Tetragonal Ba2Na3Se2Te2 from first principles

Ba2Na3Se2Te2 was built from Ba2Ag3Se2S2 (I4/mmm) by replacing S by Te, then replacing Ag by Na.

How was it computed?
r2SCAN: meta-GGA DFT (VASP), gave the structure
HSE06: hybrid DFT (VASP), at the r2SCAN geometry
PBEsol: plane-wave DFT (GPAW), relaxed for itself
PET-OMAD-S: machine-learned potential, relaxed for itself

Computing times, on virtual CPUs of a shared Intel Xeon server
Method | k-points | One run
r2SCAN (VASP) | 6×6×6 | not given
PBEsol (GPAW) | 6×6×6 | 2.5 min on 8 CPUs
HSE06 (VASP) | 6×6×6 | not given
PET-OMAD-S | n/a | under 1 s on 1 CPU
One run is the wall time to compute the 9-atom cell from scratch, at fixed geometry with those k-points, plus any analysis of its bands, orbitals and charges, which differs between methods. HSE06 (VASP) takes its exact exchange from every second k-point along each axis.

A machine-learned potential finds that this structure, once disturbed, distorts and gains at least 233 meV per atom. HSE06 tends to make a metal's bands too wide and its moments too large, so a GGA is often nearer to measurement. The density of states is a broadened average over interpolated bands, and can be 20% or more from the value at the Fermi level itself.

Where are the atoms?
data_Ba2Na3Se2Te2
_symmetry_space_group_name_H-M 'I4/mmm'
_symmetry_Int_Tables_number 139
_cell_length_a 5.769
_cell_length_b 5.769
_cell_length_c 17.72
_cell_angle_alpha 90
_cell_angle_beta 90
_cell_angle_gamma 90
loop_
_atom_site_label
_atom_site_fract_x
_atom_site_fract_y
_atom_site_fract_z
Te1 0 0.5 0
Se1 0 0 0.2035
Na1 0 0 0
Na2 0 0.5 0.25
Ba1 0 0 0.3851

What does the calculation predict?
Property | r2SCAN | HSE06 | PBEsol | PET-OMAD-S
Formation energy (eV/atom) | −1.319 | n/a | −1.072 | −1.077
Volume per atom (Å³) | 32.76 | n/a | 31.51 | 31.35
Density of states at E_F (states/eV per atom) | 0.65 | 0.40 | 0.63 | n/a

It has no band gap in r2SCAN, and the states at the Fermi level are mainly Te p and Se p. It has none in HSE06 either.

What is known of its stability?
At 0 K, PET-OMAD-S finds it unstable against strain.